PdNi4Ag (F-43m)

This crystal was built from PdCu4In (F-43m) by replacing In by Ag, then replacing Cu by Ni.

The geometry is from r2SCAN (VASP, 500 eV cutoff) under symmetry constraints. Single-point runs followed with RPA@r2SCAN (VASP). Values from PBEsol (VASP) and the machine-learned potential SevenNet-l3i5 follow a separate relaxation.

Computing times, on virtual CPUs of a shared Intel Xeon server
Method | k-points | One run
r2SCAN (VASP) | 10×10×10 | not given
r2SCAN (GPAW) | 10×10×10 | 2.5 min on 8 CPUs
PBEsol (VASP) | 10×10×10 | not given
MS-B86bl (VASP) | 10×10×10 | not given
TPSS (VASP) | 10×10×10 | not given
RPA@r2SCAN (VASP) | n/a | not given
SevenNet-l3i5 | n/a | under 1 s on 1 CPU
PBEsol+DMFT (w2dynamics) | 16×16×16 | not given
One run is the wall time to compute the 6-atom cell from scratch, at fixed geometry with those k-points, plus any analysis of its bands, orbitals and charges, which differs between methods. The RPA's time for a cell covers about twenty starts of its program, on the primitive cell and several k-meshes, which count as one run. DMFT's k-points and times are for primitive cells, which can have fewer atoms, and one run covers its bands and all the iterations of its loop.

The properties listed below are for a state with no moment on Ni. The RPA's numerical error is about 5 meV per atom in a crystal with a clear gap and 15 in one without, or at times three times that, so it doesn't resolve smaller differences. Its formation energies count from magnetic elements whose own energies can be 0.1 to 0.2 eV per atom off. The density of states is a broadened average over interpolated bands, and can be 20% or more from the value at the Fermi level itself. A review of the runs doubts the formation energy, density of states and volume per atom from r2SCAN (VASP), MS-B86bl (VASP) and RPA@r2SCAN (VASP), as a missing or small moment may come from starting with too little spin, or none.

{"space_group": "F-43m (No. 216)", "abc_angstrom": [6.658, 6.658, 6.658], "angles": [90, 90, 90], "sites": [["Ni", "16e", 0.1253, 0.1253, 0.6253], ["Pd", "4a", 0, 0, 0], ["Ag", "4c", 0.25, 0.25, 0.25]]}

Method | Formation energy (eV/atom) | Volume per atom (Å³) | Bulk modulus (GPa) | Density of states at E_F (states/eV per atom)
r2SCAN | 0.149 | 12.30 | n/a | 1.24
PBEsol | 0.107 | 12.10 | n/a | 1.52
RPA@r2SCAN | 0.101 | n/a | n/a | n/a
SevenNet-l3i5 | 0.085 | 12.92 | 202 | n/a

It has no band gap in r2SCAN, and the states at the Fermi level are mainly Ni d. The force field EAM disagrees on the bulk modulus, giving 145 GPa. Dynamical mean-field theory (PBEsol+DMFT in w2dynamics; U = 8.5 eV and J = 0.93 eV on Ni d; U = 5.1 eV and J = 0.7 eV on Pd d) describes the paramagnet at 600 K. Such results depend on U and J. The paramagnet is a Fermi liquid. It has a mass enhancement of 3.5 and no large unscreened d moment.

At 0 K, SevenNet-l3i5 finds no imaginary vibration in a supercell of 48 atoms. In r2SCAN it is unstable against its elements.